Relaxed structures: Ta2Nb3N5

In Ta2Nb3N5, every N atom was replaced by C or P. Each began in the structure of Ta2Nb3N5, and the atoms and the lattice relaxed within its symmetry.

Ta2Nb3N5 (R-3m), unstable to distortion according to a learned potential, relaxed in r2SCAN (VASP):
{"group": "R-3m", "cell": {"a": 3.132, "c": 38.513}, "sites": [["N", "3a", 0, 0, 0], ["N", "6c", 0, 0, 0.2025], ["N", "6c", 0, 0, 0.4023], ["Nb", "3b", 0, 0, 0.5], ["Nb", "6c", 0, 0, 0.2988], ["Ta", "6c", 0, 0, 0.0992]]}

Ta2Nb3C5 (R-3m), relaxed in PBE (Quantum ESPRESSO):
{"group": "R-3m", "cell": {"a": 3.167, "c": 38.81}, "sites": [["C", "3a", 0, 0, 0], ["C", "6c", 0, 0, 0.2005], ["C", "6c", 0, 0, 0.4004], ["Nb", "3b", 0, 0, 0.5], ["Nb", "6c", 0, 0, 0.3002], ["Ta", "6c", 0, 0, 0.1001]]}

Ta2Nb3P5 (R-3m), unstable to distortion according to a learned potential, relaxed in PBE (Quantum ESPRESSO):
{"group": "R-3m", "cell": {"a": 3.584, "c": 43.858}, "sites": [["Nb", "3b", 0, 0, 0.5], ["Nb", "6c", 0, 0, 0.3008], ["P", "3a", 0, 0, 0], ["P", "6c", 0, 0, 0.2002], ["P", "6c", 0, 0, 0.4003], ["Ta", "6c", 0, 0, 0.1003]]}

Ta2Nb3P5 (R-3m), unstable to distortion according to a learned potential, relaxed in r2SCAN (VASP):
{"group": "R-3m", "cell": {"a": 3.587, "c": 43.866}, "sites": [["Nb", "3b", 0, 0, 0.5], ["Nb", "6c", 0, 0, 0.3009], ["P", "3a", 0, 0, 0], ["P", "6c", 0, 0, 0.2004], ["P", "6c", 0, 0, 0.4007], ["Ta", "6c", 0, 0, 0.1004]]}

Ta2Nb3C5 (R-3m), held on the lattice of Ta2Nb3N5, relaxed in PBE (Quantum ESPRESSO):
{"group": "R-3m", "cell": {"a": 3.127, "c": 38.246}, "sites": [["C", "3a", 0, 0, 0], ["C", "6c", 0, 0, 0.2004], ["C", "6c", 0, 0, 0.4003], ["Nb", "3b", 0, 0, 0.5], ["Nb", "6c", 0, 0, 0.3002], ["Ta", "6c", 0, 0, 0.1001]]}
